Relaxed structures: Ti3In

In Ti3In, one Ti atom in 18 was replaced by Mo, Ta or W. All runs used one cell of 24 atoms, in which the atoms and the lattice relaxed.

Mo substituting for Ti in Ti3In (P63/mmc), 1 in 18, relaxed in r2SCAN:
24
Lattice="3.0002 -5.0101 4.7547 -3.0002 -5.0101 -4.7547 5.9989 0 -4.7539" pbc="T T T"
Ti 3.012 -6.605 -5.946
Ti 1.508 -4.164 -5.942
Ti 4.515 -4.083 -5.946
Ti 5.975 -8.47 -3.584
In 2.999 -8.368 -3.566
Ti -1.483 -5.899 -3.591
Ti 1.485 -5.868 -3.557
Ti 4.514 -5.868 -3.575
Ti 2.999 -3.45 -3.566
In -0.009 -3.346 -3.558
In 6.007 -3.346 -3.573
Ti 4.488 -0.899 -3.604
Ti 1.52 -9.191 -1.185
In 0 -6.664 -1.189
In 5.976 -6.69 -1.193
Ti 2.987 -6.605 -1.185
Ti 4.491 -4.164 -1.189
Ti 7.479 -4.181 -1.192
Ti 1.483 -4.083 -1.185
In 3.023 -1.679 -1.183
Mo 0 -1.353 -1.189
Ti 1.483 -5.899 1.214
Ti 4.511 -5.909 1.227
Ti 3.024 -3.46 1.208

Mo substituting for Ti in Ti3In (P63/mmc), 1 in 18, relaxed in PBEsol:
24
Lattice="2.9679 -4.9575 4.7191 -2.9679 -4.9575 -4.7191 5.9365 0 -4.7196" pbc="T T T"
Ti 2.979 -6.52 -5.905
Ti 1.494 -4.126 -5.896
Ti 4.473 -4.046 -5.901
Ti 5.917 -8.398 -3.555
Ti -1.463 -5.831 -3.562
Ti 4.46 -5.803 -3.55
Ti 4.438 -0.883 -3.574
In 2.968 -8.275 -3.54
Ti 1.476 -5.803 -3.529
Ti 2.968 -3.419 -3.54
In -0.008 -3.305 -3.532
In 5.945 -3.305 -3.547
Ti 1.499 -9.096 -1.177
In 0 -6.601 -1.18
In 5.915 -6.623 -1.188
Ti 2.958 -6.52 -1.174
Ti 4.443 -4.126 -1.183
Ti 7.406 -4.138 -1.183
Ti 1.464 -4.046 -1.178
In 2.989 -1.666 -1.172
Mo 0 -1.338 -1.18
Ti 1.464 -5.831 1.202
Ti 4.467 -5.841 1.214
Ti 2.988 -3.44 1.195

Mo substituting for Ti in Ti3In (P63/mmc), 1 in 18, relaxed in HSE06:
24
Lattice="2.982 -5.02 4.7393 -2.982 -5.02 -4.7393 5.9616 0 -4.7379" pbc="T T T"
Ti 2.996 -6.666 -5.923
Ti 1.497 -4.165 -5.921
Ti 4.459 -4.108 -5.926
In 2.981 -8.391 -3.554
Ti 5.93 -8.445 -3.575
Ti -1.479 -5.908 -3.58
Ti 4.487 -5.879 -3.557
Ti 2.981 -3.426 -3.554
In 5.969 -3.354 -3.576
Ti 4.47 -0.894 -3.589
Ti 1.474 -5.879 -3.55
In -0.008 -3.354 -3.531
Ti 1.517 -9.213 -1.179
In 0 -6.672 -1.185
Ti 2.965 -6.666 -1.185
In 5.943 -6.701 -1.184
Ti 4.464 -4.165 -1.186
Ti 7.427 -4.193 -1.189
Ti 1.502 -4.108 -1.181
In 3 -1.681 -1.184
Mo 0 -1.364 -1.185
Ti 1.479 -5.908 1.21
Ti 4.473 -5.914 1.222
Ti 3.014 -3.425 1.207

Ta substituting for Ti in Ti3In (P63/mmc), 1 in 18, relaxed in r2SCAN:
24
Lattice="2.9733 -5.0689 4.7732 -2.9733 -5.0689 -4.7732 5.9475 0 -4.7737" pbc="T T T"
Ti 2.978 -6.725 -5.958
Ti 1.502 -4.221 -5.969
Ti 4.472 -4.187 -5.967
In 2.974 -8.451 -3.58
Ti 5.943 -8.503 -3.588
Ti -1.485 -5.932 -3.58
Ti 1.482 -5.92 -3.574
Ti 4.466 -5.92 -3.587
In -0.001 -3.388 -3.59
Ti 2.974 -3.432 -3.58
In 5.948 -3.388 -3.57
Ti 4.463 -0.864 -3.587
Ti 1.507 -9.296 -1.195
In 0 -6.759 -1.193
In 5.927 -6.761 -1.198
Ti 2.969 -6.725 -1.202
Ti 1.476 -4.187 -1.193
Ti 4.446 -4.221 -1.192
Ti 7.414 -4.227 -1.193
In 2.994 -1.693 -1.189
Ta 0 -1.555 -1.193
Ti 1.485 -5.932 1.193
Ti 4.458 -5.932 1.2
Ti 2.978 -3.434 1.201

Ta substituting for Ti in Ti3In (P63/mmc), 1 in 18, relaxed in PBEsol:
24
Lattice="2.9442 -5.0142 4.7369 -2.9442 -5.0142 -4.7369 5.8882 0 -4.7368" pbc="T T T"
Ti 2.948 -6.64 -5.913
Ti 1.491 -4.18 -5.922
Ti 4.425 -4.143 -5.92
In 2.944 -8.359 -3.553
Ti 5.885 -8.424 -3.559
Ti -1.471 -5.864 -3.551
Ti 4.415 -5.854 -3.559
Ti 2.944 -3.406 -3.553
In -0.001 -3.35 -3.564
Ti 4.419 -0.851 -3.559
Ti 1.473 -5.854 -3.546
In 5.889 -3.35 -3.541
Ti 1.488 -9.197 -1.185
In 0 -6.688 -1.184
In 5.866 -6.691 -1.19
Ti 2.94 -6.64 -1.192
Ti 4.397 -4.18 -1.183
Ti 7.345 -4.182 -1.183
Ti 1.463 -4.143 -1.185
In 2.966 -1.676 -1.179
Ta 0 -1.529 -1.184
Ti 1.471 -5.864 1.183
Ti 4.413 -5.865 1.19
Ti 2.947 -3.41 1.19

Ta substituting for Ti in Ti3In (P63/mmc), 1 in 18, relaxed in HSE06:
24
Lattice="2.9583 -5.0728 4.763 -2.9583 -5.0728 -4.763 5.913 0 -4.7608" pbc="T T T"
Ti 1.487 -4.222 -5.957
Ti 4.443 -4.203 -5.954
Ti 2.965 -6.752 -5.943
In 2.956 -8.46 -3.571
Ti 5.912 -8.479 -3.577
Ti -1.475 -5.937 -3.574
Ti 1.47 -5.925 -3.569
Ti 4.443 -5.925 -3.573
In 0.002 -3.392 -3.585
Ti 2.956 -3.408 -3.571
In 5.911 -3.392 -3.557
Ti 4.438 -0.858 -3.577
Ti 1.5 -9.301 -1.192
In 0 -6.764 -1.191
Ti 2.948 -6.752 -1.199
In 5.891 -6.763 -1.187
Ti 1.47 -4.203 -1.188
Ti 4.426 -4.222 -1.185
Ti 7.37 -4.228 -1.187
In 2.98 -1.691 -1.192
Ta 0 -1.597 -1.191
Ti 1.475 -5.937 1.193
Ti 4.433 -5.931 1.198
Ti 2.959 -3.406 1.198

W substituting for Ti in Ti3In (P63/mmc), 1 in 18, relaxed in r2SCAN:
24
Lattice="2.9992 -5.0121 4.7546 -2.9992 -5.0121 -4.7546 5.9958 0 -4.7529" pbc="T T T"
Ti 3.011 -6.613 -5.94
Ti 1.515 -4.165 -5.943
Ti 4.522 -4.071 -5.945
Ti 5.972 -8.464 -3.585
In 2.998 -8.373 -3.565
Ti -1.494 -5.903 -3.599
Ti 1.481 -5.869 -3.556
Ti 4.514 -5.869 -3.573
Ti 2.998 -3.456 -3.565
In -0.007 -3.352 -3.568
In 6.003 -3.352 -3.562
Ti 4.493 -0.902 -3.609
Ti 1.518 -9.193 -1.185
In 0 -6.662 -1.188
In 5.968 -6.688 -1.189
Ti 2.984 -6.613 -1.19
Ti 4.481 -4.165 -1.187
Ti 7.476 -4.181 -1.19
Ti 1.474 -4.071 -1.185
In 3.027 -1.675 -1.186
W 0 -1.389 -1.188
Ti 1.493 -5.903 1.222
Ti 4.502 -5.914 1.234
Ti 3.023 -3.451 1.209

W substituting for Ti in Ti3In (P63/mmc), 1 in 18, relaxed in PBEsol:
24
Lattice="2.9675 -4.9599 4.7182 -2.9675 -4.9599 -4.7182 5.9342 0 -4.7177" pbc="T T T"
Ti 2.979 -6.528 -5.897
Ti 1.502 -4.126 -5.896
Ti 4.479 -4.034 -5.899
Ti 5.915 -8.392 -3.553
Ti -1.474 -5.836 -3.567
Ti 4.444 -0.887 -3.578
In 2.967 -8.281 -3.538
Ti 1.474 -5.806 -3.528
Ti 4.46 -5.806 -3.549
Ti 2.967 -3.423 -3.538
In -0.007 -3.313 -3.543
In 5.941 -3.313 -3.534
Ti 1.497 -9.097 -1.178
In 0 -6.599 -1.18
In 5.908 -6.62 -1.184
Ti 2.956 -6.528 -1.179
Ti 4.433 -4.126 -1.18
Ti 7.404 -4.137 -1.181
Ti 1.455 -4.034 -1.177
In 2.994 -1.66 -1.174
W 0 -1.377 -1.18
Ti 1.474 -5.836 1.208
Ti 4.458 -5.846 1.22
Ti 2.987 -3.432 1.195

W substituting for Ti in Ti3In (P63/mmc), 1 in 18, relaxed in HSE06:
24
Lattice="2.9812 -5.0195 4.7413 -2.9812 -5.0195 -4.7413 5.9597 0 -4.7395" pbc="T T T"
Ti 2.995 -6.664 -5.918
Ti 1.503 -4.164 -5.924
Ti 4.471 -4.097 -5.928
In 2.98 -8.389 -3.555
Ti 5.929 -8.437 -3.578
Ti -1.487 -5.91 -3.588
Ti 1.468 -5.876 -3.552
Ti 4.491 -5.876 -3.558
Ti 2.98 -3.432 -3.555
In 5.966 -3.356 -3.566
Ti 4.473 -0.896 -3.596
In -0.007 -3.356 -3.544
Ti 1.518 -9.21 -1.18
In 0 -6.669 -1.185
Ti 2.964 -6.664 -1.192
In 5.936 -6.697 -1.182
Ti 4.456 -4.164 -1.185
Ti 7.423 -4.191 -1.188
Ti 1.488 -4.097 -1.182
In 3.005 -1.677 -1.187
W 0 -1.402 -1.185
Ti 1.486 -5.91 1.218
Ti 4.467 -5.915 1.228
Ti 3.011 -3.418 1.209
